Relaxed structures: AlNbO4

In AlNbO4, every Al atom was replaced by Ti or La. Each began in the structure of AlNbO4, and the atoms and the lattice relaxed within its symmetry.

TiNbO4 (P-4m2), held on the lattice of AlNbO4, spin-polarized, relaxed in PBEsol (VASP):
{"group": "P-4m2", "cell": {"a": 3.377, "c": 5.118}, "sites": [["Nb", "1c", 0.5, 0.5, 0.5], ["O", "2g", 0, 0.5, 0.3125], ["O", "2g", 0, 0.5, 0.8128], ["Ti", "1a", 0, 0, 0]]}
